Relaxed structures: Zr3Nb3C2N4

Biaxial strain was applied to Zr3Nb3C2N4 in the (001) plane. Positive strain is tensile. The atoms and the rest of the lattice relaxed, so that the only stress is the imposed one.

Zr3Nb3C2N4 (P4mm), -1.5% biaxial strain in the (001) plane, relaxed in PBE (VASP):
{"group": "P4mm", "cell": {"a": 3.15, "c": 13.728}, "sites": [["C", "1a", 0, 0, 0.666], ["C", "1b", 0.5, 0.5, 0.8286], ["N", "1a", 0, 0, 0.3372], ["N", "1a", 0, 0, 0.9974], ["N", "1b", 0.5, 0.5, 0.1671], ["N", "1b", 0.5, 0.5, 0.5033], ["Nb", "1a", 0, 0, 0.5067], ["Nb", "1a", 0, 0, 0.8253], ["Nb", "1b", 0.5, 0.5, 0.6668], ["Zr", "1a", 0, 0, 0.1681], ["Zr", "1b", 0.5, 0.5, 0.3387], ["Zr", "1b", 0.5, 0.5, 0.9946]]}

Zr3Nb3C2N4 (P4mm), +1.5% biaxial strain in the (001) plane, relaxed in PBE (VASP):
{"group": "P4mm", "cell": {"a": 3.246, "c": 13.58}, "sites": [["C", "1a", 0, 0, 0.6657], ["C", "1b", 0.5, 0.5, 0.8286], ["N", "1a", 0, 0, 0.3376], ["N", "1a", 0, 0, 0.998], ["N", "1b", 0.5, 0.5, 0.1665], ["N", "1b", 0.5, 0.5, 0.503], ["Nb", "1a", 0, 0, 0.5062], ["Nb", "1a", 0, 0, 0.8253], ["Nb", "1b", 0.5, 0.5, 0.6671], ["Zr", "1a", 0, 0, 0.169], ["Zr", "1b", 0.5, 0.5, 0.3382], ["Zr", "1b", 0.5, 0.5, 0.9948]]}

Zr3Nb3C2N4 (P4mm), +3% biaxial strain in the (001) plane, relaxed in PBE (VASP):
{"group": "P4mm", "cell": {"a": 3.294, "c": 13.498}, "sites": [["C", "1a", 0, 0, 0.6656], ["C", "1b", 0.5, 0.5, 0.8288], ["N", "1a", 0, 0, 0.3384], ["N", "1a", 0, 0, 0.9983], ["N", "1b", 0.5, 0.5, 0.1658], ["N", "1b", 0.5, 0.5, 0.5025], ["Nb", "1a", 0, 0, 0.5064], ["Nb", "1a", 0, 0, 0.825], ["Nb", "1b", 0.5, 0.5, 0.6672], ["Zr", "1a", 0, 0, 0.1696], ["Zr", "1b", 0.5, 0.5, 0.3374], ["Zr", "1b", 0.5, 0.5, 0.995]]}

Zr3Nb3C2N4 (P4mm), +3% biaxial strain in the (001) plane, other dimensions held, relaxed in PBE (VASP):
{"group": "P4mm", "cell": {"a": 3.294, "c": 13.655}, "sites": [["C", "1a", 0, 0, 0.6656], ["C", "1b", 0.5, 0.5, 0.8284], ["N", "1a", 0, 0, 0.3385], ["N", "1a", 0, 0, 0.9982], ["N", "1b", 0.5, 0.5, 0.166], ["N", "1b", 0.5, 0.5, 0.5027], ["Nb", "1a", 0, 0, 0.5073], ["Nb", "1a", 0, 0, 0.824], ["Nb", "1b", 0.5, 0.5, 0.6672], ["Zr", "1a", 0, 0, 0.1697], ["Zr", "1b", 0.5, 0.5, 0.338], ["Zr", "1b", 0.5, 0.5, 0.9944]]}
